Relaxed structures: RuGe

In RuGe, every Ru atom was replaced by V, Os or Ir. Each began in the structure of RuGe, and the atoms and the lattice relaxed within its symmetry.

RuGe (P213), relaxed in TM (VASP):
{"group": "P2_13", "cell": {"a": 4.828}, "sites": [["Ge", "4a", 0.1609, 0.8391, 0.3391], ["Ru", "4a", 0.1327, 0.6327, 0.8673]]}

RuGe (P213), relaxed in HISS (our DFT code):
{"group": "P2_13", "cell": {"a": 4.8}, "sites": [["Ge", "4a", 0.1628, 0.8372, 0.3372], ["Ru", "4a", 0.1286, 0.6286, 0.8714]]}

RuGe (P213), relaxed in optB88-vdW (CP2K):
{"group": "P2_13", "cell": {"a": 4.948}, "sites": [["Ge", "4a", 0.1655, 0.8345, 0.3345], ["Ru", "4a", 0.1237, 0.6237, 0.8763]]}

VGe (P213), relaxed in TM (VASP):
{"group": "P2_13", "cell": {"a": 4.825}, "sites": [["Ge", "4a", 0.1568, 0.8432, 0.3432], ["V", "4a", 0.1381, 0.6381, 0.8619]]}

VGe (P213), relaxed in HISS (our DFT code):
{"group": "P2_13", "cell": {"a": 4.791}, "sites": [["Ge", "4a", 0.1544, 0.8456, 0.3456], ["V", "4a", 0.1359, 0.6359, 0.8641]]}

VGe (P213), relaxed in optB88-vdW (CP2K):
{"group": "P2_13", "cell": {"a": 4.909}, "sites": [["Ge", "4a", 0.1547, 0.8453, 0.3453], ["V", "4a", 0.1375, 0.6375, 0.8625]]}

OsGe (P213), relaxed in HISS (our DFT code):
{"group": "P2_13", "cell": {"a": 4.853}, "sites": [["Ge", "4a", 0.1645, 0.8355, 0.3355], ["Os", "4a", 0.1231, 0.6231, 0.8769]]}

OsGe (P213), relaxed in optB88-vdW (CP2K):
{"group": "P2_13", "cell": {"a": 4.983}, "sites": [["Ge", "4a", 0.1674, 0.8326, 0.3326], ["Os", "4a", 0.1179, 0.6179, 0.8821]]}

IrGe (P213), relaxed in HISS (our DFT code):
{"group": "P2_13", "cell": {"a": 4.832}, "sites": [["Ge", "4a", 0.162, 0.838, 0.338], ["Ir", "4a", 0.1665, 0.6665, 0.8335]]}

IrGe (P213), relaxed in optB88-vdW (CP2K):
{"group": "P2_13", "cell": {"a": 4.967}, "sites": [["Ge", "4a", 0.1682, 0.8318, 0.3318], ["Ir", "4a", 0.1723, 0.6723, 0.8277]]}

VGe (P213), held on the lattice of RuGe, relaxed in r2SCAN (our DFT code):
{"group": "P2_13", "cell": {"a": 4.854}, "sites": [["Ge", "4a", 0.154, 0.846, 0.346], ["V", "4a", 0.1376, 0.6376, 0.8624]]}

VGe (P213), held on the lattice of RuGe, relaxed in PBEsol (our DFT code):
{"group": "P2_13", "cell": {"a": 4.83}, "sites": [["Ge", "4a", 0.1538, 0.8462, 0.3462], ["V", "4a", 0.1384, 0.6384, 0.8616]]}

VGe (P213), held on the lattice of RuGe, relaxed in TM (VASP):
{"group": "P2_13", "cell": {"a": 4.832}, "sites": [["Ge", "4a", 0.1567, 0.8433, 0.3433], ["V", "4a", 0.1382, 0.6382, 0.8618]]}

VGe (P213), held on the lattice of RuGe, relaxed in HSE06 (our DFT code):
{"group": "P2_13", "cell": {"a": 4.827}, "sites": [["Ge", "4a", 0.154, 0.846, 0.346], ["V", "4a", 0.1368, 0.6368, 0.8632]]}

VGe (P213), held on the lattice of RuGe, relaxed in HISS (our DFT code):
{"group": "P2_13", "cell": {"a": 4.8}, "sites": [["Ge", "4a", 0.1544, 0.8456, 0.3456], ["V", "4a", 0.1357, 0.6357, 0.8643]]}

VGe (P213), held on the lattice of RuGe, relaxed in optB88-vdW (CP2K):
{"group": "P2_13", "cell": {"a": 4.949}, "sites": [["Ge", "4a", 0.1548, 0.8452, 0.3452], ["V", "4a", 0.1369, 0.6369, 0.8631]]}
